Monoclinic AgInSSe from first principles

AgInSSe was modelled from AgGaSSe (Cc; itself made from AgGaS2 by substitution) by replacing Ga by In.

Method
VASP relaxed the cell in PBEsol, with PBE PAW potentials (S, Se, Ag, In_d), a 450 eV cutoff, Gaussian smearing of 0.02 eV. That geometry also served for the hybrid PBEsol0 (VASP) and mBJ (VASP). A copy was also relaxed with the machine-learned potential PET-OMat-S.

Computing times, on virtual CPUs of a shared server
Method | k-points | One run
PBEsol (VASP) | 6×6×5 | 3.9 min on 1 CPU
mBJ (VASP) | 6×6×5 | 3.5 min on 2 CPUs
PBEsol0 (VASP) | 3×3×3 | 6.3 min on 6 CPUs
PET-OMat-S | n/a | under 1 s on 1 CPU
One run is the wall time to compute the 8-atom cell from scratch, at fixed geometry with those k-points, plus any analysis of its bands, orbitals and charges, which differs between methods.

The formation energy's elemental references include the S8 molecule.

Properties
Property | Method and value
Band gap (eV) | PBEsol gives 0.09, PBEsol0 gives 1.71, mBJ gives 1.18
Formation energy (eV/atom) | PBEsol gives −0.399, PET-OMat-S gives −0.436
Volume per atom (Å³) | PBEsol gives 25.47, PET-OMat-S gives 26.99
Bulk modulus (GPa) | PET-OMat-S gives 47
Harmonic-mean electron mass (m_e) | mBJ gives 0.178
Harmonic-mean hole mass (m_e) | mBJ gives 0.46

The PBEsol gap is so narrow that the bands may be crossed or inverted.

Stability
At 0 K, PET-OMat-S finds no imaginary vibration in a supercell of 64 atoms.

Structure
The crystal is monoclinic, Cc (No. 9), with a = 8.380 Å, b = 8.394 Å, c = 7.116 Å, β = 125.5°. Its sites are S 4a (0.135, 0.118, 0.253); In 4a (0.256, 0.123, 0.005); Se 4a (0.136, 0.619, 0.259); Ag 4a (0.270, 0.645, 0.008). In has 2 S at 2.49 and 2 Se at 2.59 to 2.60 Å; Ag has 2 S at 2.48 to 2.50 and 2 Se at 2.62 to 2.65 Å.